Relaxed structures: FeNi6Ge

In FeNi6Ge, one Fe atom in 4 was replaced by Mn, Co or Pt. All runs used one cell of 32 atoms, in which the atoms and the lattice relaxed.

FeNi6Ge (P4/mmm), spin-polarized, relaxed in r2SCAN:
{"group": "P4/mmm", "cell": {"a": 3.532, "c": 7.041}, "sites": [["Fe", "1a", 0, 0, 0], ["Ge", "1b", 0, 0, 0.5], ["Ni", "1c", 0.5, 0.5, 0], ["Ni", "1d", 0.5, 0.5, 0.5], ["Ni", "4i", 0, 0.5, 0.2464]]}

Mn substituting for Fe in FeNi6Ge (P4/mmm), 1 in 4, spin-polarized, relaxed in r2SCAN:
{"group": "I4/mmm", "cell": {"a": 7.076, "c": 14.082}, "sites": [["Fe", "2b", 0, 0, 0.5], ["Fe", "4c", 0, 0.5, 0], ["Ge", "4d", 0, 0.5, 0.25], ["Ge", "4e", 0, 0, 0.2487], ["Mn", "2a", 0, 0, 0], ["Ni", "8f", 0.25, 0.25, 0.25], ["Ni", "8h", 0.2478, 0.2478, 0.5], ["Ni", "16n", 0, 0.2492, 0.3764], ["Ni", "16n", 0, 0.2525, 0.1241]]}

Mn substituting for Fe in FeNi6Ge (P4/mmm), 1 in 4, spin-polarized, relaxed in PBEsol:
{"group": "I4/mmm", "cell": {"a": 7.035, "c": 13.98}, "sites": [["Fe", "2b", 0, 0, 0.5], ["Fe", "4c", 0, 0.5, 0], ["Ge", "4d", 0, 0.5, 0.25], ["Ge", "4e", 0, 0, 0.2491], ["Mn", "2a", 0, 0, 0], ["Ni", "8f", 0.25, 0.25, 0.25], ["Ni", "8h", 0.2487, 0.2487, 0.5], ["Ni", "16n", 0, 0.2494, 0.3769], ["Ni", "16n", 0, 0.2513, 0.1234]]}

Co substituting for Fe in FeNi6Ge (P4/mmm), 1 in 4, spin-polarized, relaxed in r2SCAN:
{"group": "I4/mmm", "cell": {"a": 7.057, "c": 14.075}, "sites": [["Co", "2a", 0, 0, 0], ["Fe", "2b", 0, 0, 0.5], ["Fe", "4c", 0, 0.5, 0], ["Ge", "4d", 0, 0.5, 0.25], ["Ge", "4e", 0, 0, 0.2505], ["Ni", "8f", 0.25, 0.25, 0.25], ["Ni", "8h", 0.249, 0.249, 0], ["Ni", "16n", 0, 0.2489, 0.1228], ["Ni", "16n", 0, 0.2503, 0.3767]]}

Co substituting for Fe in FeNi6Ge (P4/mmm), 1 in 4, spin-polarized, relaxed in PBEsol:
{"group": "I4/mmm", "cell": {"a": 7.024, "c": 13.983}, "sites": [["Co", "2a", 0, 0, 0], ["Fe", "2b", 0, 0, 0.5], ["Fe", "4c", 0, 0.5, 0], ["Ge", "4d", 0, 0.5, 0.25], ["Ge", "4e", 0, 0, 0.2503], ["Ni", "8f", 0.25, 0.25, 0.25], ["Ni", "8h", 0.2493, 0.2493, 0], ["Ni", "16n", 0, 0.2492, 0.1226], ["Ni", "16n", 0, 0.2502, 0.3771]]}

Pt substituting for Fe in FeNi6Ge (P4/mmm), 1 in 4, spin-polarized, relaxed in r2SCAN:
{"group": "I4/mmm", "cell": {"a": 7.1, "c": 14.106}, "sites": [["Fe", "2b", 0, 0, 0.5], ["Fe", "4c", 0, 0.5, 0], ["Ge", "4d", 0, 0.5, 0.25], ["Ge", "4e", 0, 0, 0.2497], ["Ni", "8f", 0.25, 0.25, 0.25], ["Ni", "8h", 0.2457, 0.2457, 0.5], ["Ni", "16n", 0, 0.2487, 0.3763], ["Ni", "16n", 0, 0.2552, 0.1254], ["Pt", "2a", 0, 0, 0]]}

Pt substituting for Fe in FeNi6Ge (P4/mmm), 1 in 4, spin-polarized, relaxed in PBEsol:
{"group": "I4/mmm", "cell": {"a": 7.062, "c": 14.024}, "sites": [["Fe", "2b", 0, 0, 0.5], ["Fe", "4c", 0, 0.5, 0], ["Ge", "4d", 0, 0.5, 0.25], ["Ge", "4e", 0, 0, 0.2496], ["Ni", "8f", 0.25, 0.25, 0.25], ["Ni", "8h", 0.2456, 0.2456, 0.5], ["Ni", "16n", 0, 0.2484, 0.3766], ["Ni", "16n", 0, 0.2552, 0.1254], ["Pt", "2a", 0, 0, 0]]}
